Computed properties of ScSb3Se4Te2 (R3m)

The starting structure is that of Sb2Se2Te (R3m), with 1/4 of the Sb replaced by Sc in one ordered arrangement.

Method
We optimised the atoms and lattice with plane-wave PBE+D3(BJ) in VASP, keeping the symmetry. For comparison we relaxed it with the machine-learned potential MACE-MPA-0+D3(BJ).

Computing times, on virtual CPUs of a shared server
Method | k-points | One run
PBE+D3(BJ) (VASP) | 7×7×7 | 3.6 min on 2 CPUs
MACE-MPA-0+D3(BJ) | n/a | under 1 s on 1 CPU
One run is the wall time to compute the 10-atom cell from scratch, at fixed geometry with those k-points, plus any analysis of its bands, orbitals and charges, which differs between methods.

Spin-orbit coupling is left out of the properties listed below, though the crystal holds Te.

Structure
The crystal is trigonal, R3m (No. 160, hexagonal axes), with a = 4.046 Å, c = 57.373 Å. Its sites are Sc 3a (0, 0, 0.3039); Se 3a (0, 0, 0.9986), 3a (0, 0, 0.1095), 3a (0, 0, 0.5013), 3a (0, 0, 0.6146); Sb 3a (0, 0, 0.2013), 3a (0, 0, 0.8036), 3a (0, 0, 0.6999); Te 3a (0, 0, 0.3974), 3a (0, 0, 0.8991). Sc has 6 Se at 2.67 to 2.84 Å.

Stability
At 0 K, MACE-MPA-0+D3(BJ) finds no imaginary vibration in a supercell of 40 atoms.

Properties
Property | Method and value
Band gap (eV) | PBE+D3(BJ) gives 0.18
Formation energy (eV/atom) | PBE+D3(BJ) gives −0.570, MACE-MPA-0+D3(BJ) gives −0.593
Volume per atom (Å³) | PBE+D3(BJ) gives 27.11, MACE-MPA-0+D3(BJ) gives 27.23
Bulk modulus (GPa) | MACE-MPA-0+D3(BJ) gives 31

The PBE+D3(BJ) gap is so narrow that the bands may be crossed or inverted.